Relaxed structures: Al6NAsSb4

One point defect at a time was put into Al6NAsSb4: Sb vacancy (site 1 of 4); Sb vacancy (site 4 of 4); N interstitial. The perfect cell has 36 atoms. Its lattice was held, and the atoms relaxed.

Al6NAsSb4 (C2), relaxed in PBEsol:
{"group": "C2", "cell": {"a": 5.774, "b": 17.055, "c": 5.79, "beta": 90.02}, "sites": [["Al", "4c", 0.2018, 0.564, 0.3025], ["Al", "4c", 0.2128, 0.4311, 0.6882], ["Al", "4c", 0.2348, 0.755, 0.762], ["As", "2b", 0, 0.8404, 0.5], ["N", "2b", 0, 0.4972, 0.5], ["Sb", "2a", 0, 0.3472, 0], ["Sb", "2a", 0, 0.654, 0], ["Sb", "2a", 0, 0.9976, 0], ["Sb", "2b", 0, 0.1633, 0.5]]}

A neutral Sb vacancy (site 1 of 4) in Al6NAsSb4 (C2), 36-atom cell, relaxed in r2SCAN:
35
Lattice="5.7851 0 -5.796 -2.8893 -8.5807 -5.7928 -2.8893 8.5807 -5.7928" pbc="T T T"
N -2.755 -0.031 -14.33
Al -1.559 -1.293 -13.357
Al 1.699 1.152 -13.432
Al 1.421 -4.294 -12.939
Sb -2.887 -2.717 -11.587
Sb 0.051 -0.027 -11.648
Sb 2.849 8.554 -11.529
Al -2.138 1.081 -10.318
Al 1.479 4.287 -10.238
Al -1.349 -4.229 -10.127
Al -4.215 -1.293 -9.816
Al 1.709 -1.156 -9.791
Al 1.201 -7.428 -9.744
Sb -0.259 2.703 -8.943
N -3.019 -0.031 -8.843
Sb 2.895 -5.592 -8.692
As -0.02 -2.648 -8.705
N 2.895 -0.007 -8.692
As 2.895 5.674 -8.692
Sb -2.626 -5.878 -8.438
Al -1.747 -1.09 -7.721
Al 4.08 -1.156 -7.593
Al 1.613 1.126 -7.611
Al -1.536 4.352 -7.253
Al -0.747 -7.5 -7.063
Al 0.952 -4.13 -6.887
Sb -2.855 -2.604 -5.838
Sb 0.002 -0.102 -5.794
Sb -2.828 2.619 -5.788
Sb 2.832 2.619 -5.8
Sb 2.859 -2.604 -5.75
Al -0.948 -4.13 -4.701
Al -1.608 1.126 -3.976
Al 1.752 -1.09 -3.867
As 0.025 -2.648 -2.883

A neutral Sb vacancy (site 1 of 4) in Al6NAsSb4 (C2), 36-atom cell, relaxed in PBEsol:
35
Lattice="5.7747 0 -5.7907 -2.886 -8.5273 -5.7894 -2.886 8.5273 -5.7894" pbc="T T T"
N -2.726 -0.011 -14.294
Al 1.689 1.161 -13.439
Al -1.529 -1.271 -13.341
Al 1.404 -4.285 -12.905
Sb -2.885 -2.673 -11.579
Sb 0.059 0.011 -11.619
Al -2.192 1.101 -10.339
Al 1.486 4.242 -10.255
Al -1.359 -4.192 -10.112
Al -4.241 -1.271 -9.817
Al 1.717 -1.146 -9.792
Al 1.202 -7.366 -9.72
Sb -0.28 2.677 -8.967
N -3.044 -0.011 -8.865
Sb 2.888 -5.506 -8.685
As -0.014 -2.625 -8.697
N 2.888 -0.008 -8.685
As 2.888 5.62 -8.685
Sb -2.604 -5.85 -8.402
Al -1.777 -1.068 -7.769
Al 4.059 -1.146 -7.579
Al 1.579 1.084 -7.629
Al -1.525 4.336 -7.257
Al -0.692 -7.426 -7.03
Al 0.919 -4.143 -6.874
Sb -2.825 -2.585 -5.845
Sb 0.001 -0.196 -5.79
Sb 5.718 0.011 -5.752
Sb -2.777 2.568 -5.789
Sb 2.778 2.568 -5.79
Sb 2.827 -2.585 -5.735
Al -0.918 -4.143 -4.706
Al -1.577 1.084 -3.951
Al 1.778 -1.068 -3.811
As 0.016 -2.625 -2.883

A neutral Sb vacancy (site 4 of 4) in Al6NAsSb4 (C2), 36-atom cell, relaxed in r2SCAN:
35
Lattice="5.7851 0 -5.796 -2.8893 -8.5807 -5.7928 -2.8893 8.5807 -5.7928" pbc="T T T"
As -0.182 -2.604 -14.552
Sb 0.025 2.657 -14.387
Al -1.943 -1.087 -13.478
Al 1.818 1.002 -13.168
Al 0.906 -3.477 -12.586
Sb -3.092 -2.589 -11.597
Sb 0.004 -0.402 -11.588
Al -0.897 -3.477 -10.589
Al 1.584 4.255 -10.198
Al -1.81 1.002 -10.007
Al 1.015 -7.467 -9.813
Al -4.212 -1.107 -9.744
Al 1.952 -1.087 -9.698
Sb -0.016 2.657 -8.789
N -2.888 -0.062 -8.69
As -2.888 5.683 -8.69
As 0.191 -2.604 -8.624
N 3.153 -0.037 -8.566
Al -1.716 -7.524 -7.914
Al -1.565 -1.107 -7.635
Al 1.883 1.113 -7.57
Al 4.205 -1.318 -7.487
Al 1.314 -4.326 -7.185
Al -1.519 4.194 -7.191
Sb -0.261 -6.081 -6.073
Sb 0.122 0.015 -5.878
Sb 2.894 -2.824 -5.795
Sb -2.685 -2.589 -5.783
Sb 2.894 2.818 -5.795
Sb 5.666 0.015 -5.712
Sb -2.627 2.499 -5.514
Al -1.368 -4.386 -4.396
Al 1.582 -1.318 -4.103
Al -1.171 1.057 -3.672
N 2.635 -0.037 -3.024

A neutral Sb vacancy (site 4 of 4) in Al6NAsSb4 (C2), 36-atom cell, relaxed in PBEsol:
35
Lattice="5.7747 0 -5.7907 -2.886 -8.5273 -5.7894 -2.886 8.5273 -5.7894" pbc="T T T"
Sb 0.017 2.595 -14.34
Al -1.985 -1.046 -13.485
Al 1.819 0.924 -13.144
Al 0.929 -3.377 -12.578
Sb 0.002 -5.66 -11.58
Sb -3.147 -2.547 -11.608
Sb 0.002 -0.525 -11.58
Sb 2.752 -8.463 -11.482
Al -0.926 -3.377 -10.581
Al 1.58 4.216 -10.21
Al -1.816 0.924 -10.015
Al 0.968 -7.398 -9.798
Al -4.24 -1.078 -9.723
Al 1.989 -1.046 -9.674
Sb -0.014 2.595 -8.819
As 2.663 5.954 -8.759
N -2.886 -0.085 -8.684
As -2.886 5.618 -8.684
As 0.227 -2.573 -8.611
N 3.193 -0.019 -8.545
Al -1.737 -7.468 -7.927
Al -1.531 -1.078 -7.646
Al 1.921 1.129 -7.572
Al 4.229 -1.309 -7.477
Al 1.31 -4.311 -7.16
Al -1.516 4.118 -7.201
Sb -0.259 -6.091 -6.077
Sb 0.138 0.065 -5.888
Sb 2.888 -2.79 -5.79
Sb -2.624 -2.547 -5.761
Sb -2.626 2.436 -5.502
Al -1.369 -4.41 -4.378
Al 1.547 -1.309 -4.103
Al -1.148 1.06 -3.652
N 2.583 -0.019 -3.036

A neutral N interstitial in Al6NAsSb4 (C2), 36-atom cell, relaxed in r2SCAN:
37
Lattice="5.7851 0 -5.796 -2.8893 -8.5807 -5.7928 -2.8893 8.5807 -5.7928" pbc="T T T"
Sb -0.127 -0.049 -17.143
As -0.075 -2.705 -14.282
N -2.899 -0.089 -14.324
Sb -0.099 2.773 -14.302
Al -1.715 -1.128 -13.212
Al 1.671 1.102 -13.186
Al 1.455 -4.024 -12.848
Sb -3.135 2.468 -11.654
Sb 0.134 -5.867 -11.517
Sb -2.969 -2.619 -11.48
Sb -0.021 -0.052 -11.388
Sb 2.816 2.503 -11.229
Al -1.25 -4.075 -10.195
Al 1.454 4.397 -9.968
Al -1.893 1.104 -9.78
Al -4.23 -1.2 -9.671
Al 1.82 -1.137 -9.703
Al 1.072 -7.524 -9.644
Sb -2.846 -5.441 -8.661
As 0.121 -2.7 -8.66
N 3.15 -0.082 -8.717
N -3.034 -0.056 -8.631
As -2.902 5.432 -8.546
Sb -0.207 2.673 -8.389
Al 4.647 -1.067 -7.897
Al -1.566 -7.644 -7.808
Al -1.675 -1.152 -7.732
Al 2.199 1.027 -7.564
Al 1.269 -4.195 -6.998
Al -1.68 4.253 -6.84
Sb -0.073 0.498 -6.465
Sb -2.667 -2.524 -5.695
Sb 2.807 -2.517 -5.609
Al -1.433 -4.392 -4.313
Al -1.21 0.997 -3.917
Al 1.516 -1.257 -3.613
N 0.142 -0.092 -3.148

A neutral N interstitial in Al6NAsSb4 (C2), 36-atom cell, relaxed in PBEsol:
37
Lattice="5.7747 0 -5.7907 -2.886 -8.5273 -5.7894 -2.886 8.5273 -5.7894" pbc="T T T"
Sb -0.122 -0.026 -17.137
As -0.083 -2.678 -14.265
N -2.913 -0.094 -14.329
Sb -0.119 2.755 -14.267
Al -1.723 -1.102 -13.21
Al 1.667 1.085 -13.178
Al 1.47 -3.972 -12.83
Sb -3.156 2.404 -11.661
Sb 0.156 -5.835 -11.519
Sb -2.975 -2.58 -11.471
Sb -0.029 -0.062 -11.36
Sb 2.786 2.457 -11.194
Al -1.231 -4.036 -10.22
Al 1.44 4.405 -9.986
Al -4.23 -1.178 -9.653
Al 1.82 -1.129 -9.681
Al -1.893 1.108 -9.749
Al 1.061 -7.479 -9.634
Sb -2.847 -5.39 -8.683
As 0.131 -2.695 -8.652
N 3.142 -0.086 -8.704
N -3.032 -0.052 -8.613
As -2.876 5.361 -8.553
Sb -0.179 2.665 -8.378
Al 4.619 -1.097 -7.876
Al -1.574 -7.599 -7.827
Al -1.66 -1.145 -7.747
Al 2.176 1.057 -7.589
Al 1.247 -4.169 -6.947
Al -1.679 4.205 -6.802
Sb -0.075 0.488 -6.429
Sb -2.626 -2.487 -5.682
Sb 2.832 -2.439 -5.666
Al -1.439 -4.397 -4.314
Al -1.228 0.974 -3.907
Al 1.515 -1.27 -3.634
N 0.129 -0.115 -3.149
